Computed properties of BaScSe2 (R-3m)

BaScSe2 was derived from MgScSe2 (R-3m) by replacing Mg by Ba.

The geometry is from r2SCAN (our DFT code, 500 eV cutoff) under symmetry constraints. Values from the hybrid HSE06 (our DFT code) follow a separate relaxation.

Computing times, on virtual CPUs of a shared AMD EPYC server
Method | k-points | One run
r2SCAN (our DFT code) | 11×11×11 | 74 s on 1 CPU
SCAN (VASP) | 11×11×11 | not given
HSE06 (our DFT code) | 9×9×9 | 39 s on 8 CPUs
HISS (our DFT code) | 9×9×9 | 39 s on 8 CPUs
One run is the wall time to compute the 4-atom cell from scratch, at fixed geometry with those k-points, plus any analysis of its bands, orbitals and charges, which differs between methods.

The plasma energy is the unscreened one, from the bands' slopes on the Fermi surface, which was sampled on a fine grid of its own, and not on the k-mesh. It is not the plasmon's energy, which is shifted by transitions between bands. Among metals that have been measured, Drude fits to optical data mostly come within 10% of such values for simple and noble metals. They are up to about 40% lower for transition metals and their compounds, and lower still for strongly correlated ones. The mean over directions is a root mean square. The resistivity is only the part that phonons cause in a perfect, ordered crystal, by the Boltzmann equation with harmonic phonons and no thermal expansion. In tests, half of 74 compounds measured 1.1 to 2 times r2SCAN's value, or 1.2 to 2.1 times PBEsol's, in part from their defects. A quarter measured more, carbides often several times as much, and a few about a third less than was computed. The mean over directions is the inverse of the mean conductivity, and is near a polycrystal's value. HSE06 tends to make a metal's bands too wide and its moments too large, so a GGA is often nearer to measurement.

Property | r2SCAN | HSE06
Formation energy (eV/atom) | −2.028 | −1.947
Volume per atom (Å³) | 26.82 | 26.50
Resistivity from phonons at 300 K (mean over directions), in μΩ cm | 27.1 | n/a
Drude plasma energy (mean over directions), in eV | 3.77 | n/a

It has no band gap in r2SCAN, and the states at the Fermi level are mainly Sc d. It has none in HSE06 or HISS either.

At 0 K, r2SCAN finds no imaginary vibration in a supercell of 256 atoms.

The crystal is trigonal (R-3m). Its primitive cell in fractional coordinates:
a, b, c = 4.137, 4.137, 7.622 Å; α, β, γ = 90°, 105.75°, 120°
Ba 0 0 0
Sc 0 0.5 0.5
Se 0.4673 0.2337 0.701
Se 0.5327 0.7663 0.299